Relaxed structures: TiSSe

In a sheet of TiSSe, every Ti atom was replaced by Ge, Zr, Mo or Hf. Each began in the structure of TiSSe, and the atoms and the in-plane lattice relaxed within its symmetry.

A sheet of ZrSSe, relaxed in LDA (GPAW):
3
Lattice="3.649 0 0 -1.8245 3.1602 0 0 0 16.1013" pbc="T T F"
Se 1.825 1.053 6.556
Zr 0 2.107 8.18
S 0 0 9.561

A sheet of MoSSe, unstable to distortion according to a learned potential, relaxed in LDA (GPAW):
3
Lattice="3.1314 0 0 -1.5657 2.7119 0 0 0 16.0167" pbc="T T F"
Se 1.566 0.904 6.353
Mo 0 1.808 8.134
S 0 0 9.679

A sheet of GeSSe, held on the lattice of TiSSe, relaxed in LDA (GPAW):
3
Lattice="3.3703 0 0 -1.6852 2.9188 0 0 0 15.9434" pbc="T T F"
Se 1.685 0.973 6.489
Ge 0 1.946 8.06
S 0 0 9.439
